Monoclinic CsKO from first principles

The starting structure is a calculated one, made by putting other elements into a structure from the Materials Project or the Crystallography Open Database and relaxing it with the learned potential PET-OMat.

Our DFT code relaxed the cell in PBEsol, with our DFT code's soft PAW datasets, plane waves to 420 eV, Gaussian smearing of 0.02 eV. That geometry also served for the hybrid HSE06 (Quantum ESPRESSO) and the hybrid HISS+SOC (our DFT code). A copy was also relaxed with the machine-learned potential MACE-MPA-0.

Computing times, on virtual CPUs of a shared AMD EPYC server
Method | k-points | One run
PBEsol (our DFT code) | 6×6×4 | 40 s on 1 CPU
r2SCAN (our DFT code) | 6×6×4 | 33 s on 1 CPU
HSE06 (Quantum ESPRESSO) | 3×3×2 | not given
HISS+SOC (our DFT code) | 4×4×3 | 4 min on 2 CPUs
MACE-MPA-0 | n/a | under 1 s on 1 CPU
One run is the wall time to compute the 6-atom cell from scratch, at fixed geometry with those k-points, plus any analysis of its bands, orbitals and charges, which differs between methods. Semilocal runs correct the energies, forces and stresses of HISS+SOC (our DFT code) for a coarse k-mesh, and a single run's time leaves them out.

HISS is a doubly range-separated hybrid on PBE, with exact exchange only at middle range.

Property | Method and value
Band gap (eV) | PBEsol gives 0.71, HSE06 gives 1.68, HISS+SOC gives 2.19
Formation energy (eV/atom) | PBEsol gives −1.038, MACE-MPA-0 gives −1.062
Volume per atom (Å³) | PBEsol gives 30.98, MACE-MPA-0 gives 36.83
Bulk modulus (GPa) | PBEsol gives 5, MACE-MPA-0 gives 9
Harmonic-mean electron mass (m_e) | PBEsol gives 0.385, HISS+SOC gives 0.497
Shear modulus (GPa) | PBEsol gives 3, MACE-MPA-0 gives 3

In PBEsol the gap is nearly direct; the valence edge is mainly O p.

At 0 K, PBEsol finds no imaginary vibration at the zone centre.

The crystal is monoclinic (C2/m). Its primitive cell in POSCAR format:
CsKO
1.0
6.6827 -2.0518 0.1761
6.6827 2.0518 0.1761
-1.9111 0 6.7286
O K Cs
2 2 2
Direct
0.2493 0.2493 0.7487
0.7507 0.7507 0.2513
0.3372 0.3372 0.1283
0.6628 0.6628 0.8717
0.1322 0.1322 0.3638
0.8678 0.8678 0.6362

Cs has 3 O at 2.76 to 2.82 Å; K has 3 O at 2.60 to 2.62 Å.